Gd3In4Si (I4/mcm)

The starting structure is that of La3In4Ge (I4/mcm), with La replaced by Gd, and Ge replaced by Si.

VASP relaxed the atoms and the lattice in PBE+U, with PBE PAW potentials (Si, In_d, Gd), a 520 eV cutoff, Gaussian smearing of 0.1 eV, U = 6 eV on Gd f and 4×4×4 k-points along the computed cell's own vectors. The spins are collinear and spin–orbit coupling is left out, so no moment has an orbital part. An atom's moment is the part within a sphere round it, so the atoms' moments needn't add up to the cell's. In a test, a search of spin orders like the one below ended with antiparallel spins for three in four known antiferromagnets, and with parallel ones for seven in eight ferromagnets.

Computing times, on virtual CPUs of a shared server
Method | k-points | Work | Runs | Total CPU time
PBE+U (VASP) | 4×4×4 | 1 cell of 16 atoms, relaxed | 6 | 19 h
A total includes any relaxation, mostly from another method's geometry, and further runs for band edges, spin states, other properties or references, whose cells and meshes can differ.

The PBE+U formation energy is against the pure elements, each relaxed by the same method, and has no fitted corrections. In a test on known compounds, such values lay typically 0.05 eV per atom from measured enthalpies, and over 0.18 in one case of ten. It doesn't show whether the crystal is stable against other compounds.

The crystal is tetragonal (I4/mcm). Its 16-atom cell in extended XYZ format, in Å:
16
Lattice="-4.1835 4.1835 5.8537 4.1835 -4.1835 5.8537 4.1835 4.1835 -5.8537" pbc="T T T"
Si 0 0 5.854
Si 0 0 0
In 5.383 1.199 3.786
In 2.984 -1.199 3.786
In -1.199 5.383 3.786
In 1.199 2.984 3.786
In -1.199 2.984 2.068
In 1.199 5.383 2.068
In 5.383 -1.199 2.068
In 2.984 1.199 2.068
Gd 0 0 2.927
Gd 0 0 8.781
Gd -1.368 2.816 5.854
Gd 5.551 1.368 0
Gd 1.368 2.816 0
Gd 2.816 1.368 5.854

Spin moments in μB, in the same order of atoms:
PBE+U: −0.01 −0.01 0.01 0.00 0.00 0.00 0.00 0.01 0.00 0.00 6.95 6.95 6.96 −6.95 −6.95 −6.95

Property | Method and value
Net spin moment of the 16-atom cell | PBE+U gives 0.06 μB
Formation energy | PBE+U gives −0.469 eV/atom
Volume | PBE+U gives 25.61 Å³ per atom

In PBE+U the state given has antiparallel spins that cancel, and no gap or one of under 0.1 eV. Its spins started with sizes of 7 μB on Gd. The crystal was first relaxed from a start with parallel spins, and two other patterns of signs were then tried at that geometry. The lower lay 14 meV per atom of Gd below the first state, so it was relaxed in its turn and is the one given. The first had parallel spins, with a net moment of 42.87 μB for this cell. An order that wasn't tried may lie lower. The relaxation kept the symmetry of the atoms and their starting spins. Any distortions of under 0.02 Å were then averaged out.